Relaxed structures: Cs4Cl3Br

In Cs4Cl3Br, one Br atom in 4 was replaced by S or Se. All runs used one cell of 32 atoms, in which the atoms and the lattice relaxed.

Cs4Cl3Br (Pm-3m), relaxed in r2SCAN (our DFT code):
{"group": "Pm-3m", "cell": {"a": 7.093}, "sites": [["Br", "1a", 0, 0, 0], ["Cl", "3c", 0, 0.5, 0.5], ["Cs", "1b", 0.5, 0.5, 0.5], ["Cs", "3d", 0, 0, 0.5]]}

Cs4Cl3Br (Pm-3m), relaxed in PBEsol (our DFT code):
{"group": "Pm-3m", "cell": {"a": 6.982}, "sites": [["Br", "1b", 0.5, 0.5, 0.5], ["Cl", "3d", 0, 0, 0.5], ["Cs", "1a", 0, 0, 0], ["Cs", "3c", 0, 0.5, 0.5]]}

Cs4Cl3Br (Pm-3m), relaxed in r2SCAN+D4 (our DFT code):
{"group": "Pm-3m", "cell": {"a": 7.065}, "sites": [["Br", "1a", 0, 0, 0], ["Cl", "3c", 0, 0.5, 0.5], ["Cs", "1b", 0.5, 0.5, 0.5], ["Cs", "3d", 0, 0, 0.5]]}

Cs4Cl3Br (Pm-3m), relaxed in HSE06 (VASP):
{"group": "Pm-3m", "cell": {"a": 7.122}, "sites": [["Br", "1a", 0, 0, 0], ["Cl", "3c", 0, 0.5, 0.5], ["Cs", "1b", 0.5, 0.5, 0.5], ["Cs", "3d", 0, 0, 0.5]]}

S substituting for Br in Cs4Cl3Br (Pm-3m), 1 in 4, spin-polarized, relaxed in r2SCAN (our DFT code):
{"group": "Im-3m", "cell": {"a": 14.159}, "sites": [["Br", "6b", 0, 0, 0.5], ["Cl", "24h", 0, 0.2499, 0.2499], ["Cs", "8c", 0.25, 0.25, 0.25], ["Cs", "12d", 0, 0.25, 0.5], ["Cs", "12e", 0, 0, 0.2476], ["S", "2a", 0, 0, 0]]}

S substituting for Br in Cs4Cl3Br (Pm-3m), 1 in 4, spin-polarized, relaxed in PBEsol (our DFT code):
{"group": "Im-3m", "cell": {"a": 13.925}, "sites": [["Br", "6b", 0, 0, 0.5], ["Cl", "24h", 0, 0.2499, 0.2499], ["Cs", "8c", 0.25, 0.25, 0.25], ["Cs", "12d", 0, 0.25, 0.5], ["Cs", "12e", 0, 0, 0.247], ["S", "2a", 0, 0, 0]]}

S substituting for Br in Cs4Cl3Br (Pm-3m), 1 in 4, spin-polarized, relaxed in r2SCAN+D4 (our DFT code):
{"group": "Im-3m", "cell": {"a": 14.099}, "sites": [["Br", "6b", 0, 0, 0.5], ["Cl", "24h", 0, 0.2499, 0.2499], ["Cs", "8c", 0.25, 0.25, 0.25], ["Cs", "12d", 0, 0.25, 0.5], ["Cs", "12e", 0, 0, 0.2475], ["S", "2a", 0, 0, 0]]}

Se substituting for Br in Cs4Cl3Br (Pm-3m), 1 in 4, spin-polarized, relaxed in r2SCAN (our DFT code):
{"group": "Im-3m", "cell": {"a": 14.195}, "sites": [["Br", "6b", 0, 0, 0.5], ["Cl", "24h", 0, 0.2503, 0.2503], ["Cs", "8c", 0.25, 0.25, 0.25], ["Cs", "12d", 0, 0.25, 0.5], ["Cs", "12e", 0, 0, 0.2512], ["Se", "2a", 0, 0, 0]]}

Se substituting for Br in Cs4Cl3Br (Pm-3m), 1 in 4, spin-polarized, relaxed in PBEsol (our DFT code):
{"group": "Im-3m", "cell": {"a": 13.961}, "sites": [["Br", "6b", 0, 0, 0.5], ["Cl", "24h", 0, 0.2503, 0.2503], ["Cs", "8c", 0.25, 0.25, 0.25], ["Cs", "12d", 0, 0.25, 0.5], ["Cs", "12e", 0, 0, 0.2507], ["Se", "2a", 0, 0, 0]]}

Se substituting for Br in Cs4Cl3Br (Pm-3m), 1 in 4, spin-polarized, relaxed in r2SCAN+D4 (our DFT code):
{"group": "Im-3m", "cell": {"a": 14.135}, "sites": [["Br", "6b", 0, 0, 0.5], ["Cl", "24h", 0, 0.2503, 0.2503], ["Cs", "8c", 0.25, 0.25, 0.25], ["Cs", "12d", 0, 0.25, 0.5], ["Cs", "12e", 0, 0, 0.2512], ["Se", "2a", 0, 0, 0]]}
